Relaxed structures: SnSi2O6

In SnSi2O6, every Sn atom was replaced by C, Ti, Zr or Hf. Each began in the structure of SnSi2O6, and the atoms and the lattice relaxed within its symmetry.

SnSi2O6 (C222), unstable to distortion according to a learned potential, relaxed in PBE (GPAW):
{"group": "C222", "cell": {"a": 5.264, "b": 9.621, "c": 5.923}, "sites": [["O", "4g", 0, 0.2303, 0], ["O", "8l", 0.2285, 0.3901, 0.6843], ["Si", "4k", 0.25, 0.25, 0.8404], ["Sn", "2c", 0, 0.5, 0.5]]}

ZrSi2O6 (C222), unstable to distortion according to a learned potential, relaxed in PBE (GPAW):
{"group": "C222", "cell": {"a": 5.232, "b": 9.968, "c": 6.051}, "sites": [["O", "4g", 0, 0.2215, 0], ["O", "8l", 0.2037, 0.3825, 0.6885], ["Si", "4k", 0.25, 0.25, 0.8442], ["Zr", "2c", 0, 0.5, 0.5]]}

TiSi2O6 (C222), held on the lattice of SnSi2O6, relaxed in PBE (GPAW):
{"group": "C222", "cell": {"a": 5.264, "b": 9.62, "c": 5.923}, "sites": [["O", "4g", 0, 0.2173, 0], ["O", "8l", 0.1917, 0.3866, 0.6803], ["Si", "4k", 0.25, 0.25, 0.8415], ["Ti", "2c", 0, 0.5, 0.5]]}
